Relaxed structures: Rh2Al5

In Rh2Al5, one Rh atom in 8 (9-fold site) was replaced by Co, Ag or Pt. All runs used one cell of 28 atoms, in which the atoms and the lattice relaxed.

Co substituting for Rh (9-fold site) in Rh2Al5 (P63/mmc), 1 in 8, relaxed in r2SCAN:
{"group": "P-6m2", "cell": {"a": 7.849, "c": 7.809}, "sites": [["Al", "2i", "2/3", "1/3", 0.2487], ["Al", "3j", 0.1916, 0.3832, 0], ["Al", "3k", 0.1382, 0.2764, 0.5], ["Al", "6n", 0.0514, 0.5257, 0.3077], ["Al", "6n", 0.2729, 0.1365, 0.1875], ["Co", "1a", 0, 0, 0], ["Rh", "1d", "1/3", "2/3", 0.5], ["Rh", "3j", 0.5373, 0.0747, 0], ["Rh", "3k", 0.407, 0.2035, 0.5]]}

Co substituting for Rh (9-fold site) in Rh2Al5 (P63/mmc), 1 in 8, relaxed in PBEsol:
{"group": "P-6m2", "cell": {"a": 7.836, "c": 7.794}, "sites": [["Al", "2i", "2/3", "1/3", 0.2489], ["Al", "3j", 0.1931, 0.3863, 0], ["Al", "3k", 0.1371, 0.2742, 0.5], ["Al", "6n", 0.0522, 0.5261, 0.3071], ["Al", "6n", 0.2719, 0.136, 0.1881], ["Co", "1a", 0, 0, 0], ["Rh", "1d", "1/3", "2/3", 0.5], ["Rh", "3j", 0.5379, 0.0759, 0], ["Rh", "3k", 0.4082, 0.2041, 0.5]]}

Co substituting for Rh (9-fold site) in Rh2Al5 (P63/mmc), 1 in 8, relaxed in HSE06:
{"group": "P-6m2", "cell": {"a": 7.828, "c": 7.802}, "sites": [["Al", "2i", "2/3", "1/3", 0.2513], ["Al", "3j", 0.1365, 0.2731, 0], ["Al", "3k", 0.1939, 0.3879, 0.5], ["Al", "6n", 0.0522, 0.5261, 0.1923], ["Al", "6n", 0.2715, 0.1358, 0.3125], ["Co", "1b", 0, 0, 0.5], ["Rh", "1c", "1/3", "2/3", 0], ["Rh", "3j", 0.4066, 0.2033, 0], ["Rh", "3k", 0.5372, 0.0743, 0.5]]}

Ag substituting for Rh (9-fold site) in Rh2Al5 (P63/mmc), 1 in 8, relaxed in r2SCAN:
{"group": "P-6m2", "cell": {"a": 7.973, "c": 7.797}, "sites": [["Ag", "1b", 0, 0, 0.5], ["Al", "2h", "1/3", "2/3", 0.2464], ["Al", "3j", 0.2792, 0.1396, 0], ["Al", "3k", 0.3963, 0.1981, 0.5], ["Al", "6n", 0.1464, 0.2928, 0.3097], ["Al", "6n", 0.5254, 0.0509, 0.1896], ["Rh", "1e", "2/3", "1/3", 0], ["Rh", "3j", 0.2029, 0.4058, 0], ["Rh", "3k", 0.0737, 0.5368, 0.5]]}

Ag substituting for Rh (9-fold site) in Rh2Al5 (P63/mmc), 1 in 8, relaxed in PBEsol:
{"group": "P-6m2", "cell": {"a": 7.952, "c": 7.789}, "sites": [["Ag", "1a", 0, 0, 0], ["Al", "2i", "2/3", "1/3", 0.2532], ["Al", "3j", 0.1998, 0.3996, 0], ["Al", "3k", 0.138, 0.2761, 0.5], ["Al", "6n", 0.0522, 0.5261, 0.3095], ["Al", "6n", 0.291, 0.1455, 0.1915], ["Rh", "1d", "1/3", "2/3", 0.5], ["Rh", "3j", 0.5376, 0.0752, 0], ["Rh", "3k", 0.4074, 0.2037, 0.5]]}

Ag substituting for Rh (9-fold site) in Rh2Al5 (P63/mmc), 1 in 8, relaxed in HSE06:
{"group": "P-6m2", "cell": {"a": 7.957, "c": 7.79}, "sites": [["Ag", "1b", 0, 0, 0.5], ["Al", "2i", "2/3", "1/3", 0.246], ["Al", "3j", 0.1378, 0.2756, 0], ["Al", "3k", 0.1999, 0.3998, 0.5], ["Al", "6n", 0.0526, 0.5263, 0.1901], ["Al", "6n", 0.2924, 0.1462, 0.3093], ["Rh", "1c", "1/3", "2/3", 0], ["Rh", "3j", 0.4058, 0.2029, 0], ["Rh", "3k", 0.5366, 0.0732, 0.5]]}

Pt substituting for Rh (9-fold site) in Rh2Al5 (P63/mmc), 1 in 8, relaxed in r2SCAN:
{"group": "P-6m2", "cell": {"a": 7.934, "c": 7.817}, "sites": [["Al", "2h", "1/3", "2/3", 0.248], ["Al", "3j", 0.279, 0.1395, 0], ["Al", "3k", 0.3926, 0.1963, 0.5], ["Al", "6n", 0.1443, 0.2885, 0.3103], ["Al", "6n", 0.5257, 0.0514, 0.1906], ["Pt", "1b", 0, 0, 0.5], ["Rh", "1e", "2/3", "1/3", 0], ["Rh", "3j", 0.2031, 0.4063, 0], ["Rh", "3k", 0.0746, 0.5373, 0.5]]}

Pt substituting for Rh (9-fold site) in Rh2Al5 (P63/mmc), 1 in 8, relaxed in PBEsol:
{"group": "P-6m2", "cell": {"a": 7.919, "c": 7.803}, "sites": [["Al", "2i", "2/3", "1/3", 0.2481], ["Al", "3j", 0.1382, 0.2764, 0], ["Al", "3k", 0.1978, 0.3955, 0.5], ["Al", "6n", 0.0526, 0.5263, 0.1913], ["Al", "6n", 0.2873, 0.1436, 0.3093], ["Pt", "1b", 0, 0, 0.5], ["Rh", "1c", "1/3", "2/3", 0], ["Rh", "3j", 0.4077, 0.2039, 0], ["Rh", "3k", 0.5379, 0.0758, 0.5]]}

Pt substituting for Rh (9-fold site) in Rh2Al5 (P63/mmc), 1 in 8, relaxed in HSE06:
{"group": "P-6m2", "cell": {"a": 7.915, "c": 7.808}, "sites": [["Al", "2i", "2/3", "1/3", 0.2479], ["Al", "3j", 0.1376, 0.2752, 0], ["Al", "3k", 0.1979, 0.3958, 0.5], ["Al", "6n", 0.0528, 0.5264, 0.1909], ["Al", "6n", 0.2877, 0.1438, 0.3099], ["Pt", "1b", 0, 0, 0.5], ["Rh", "1c", "1/3", "2/3", 0], ["Rh", "3j", 0.4062, 0.2031, 0], ["Rh", "3k", 0.5372, 0.0744, 0.5]]}
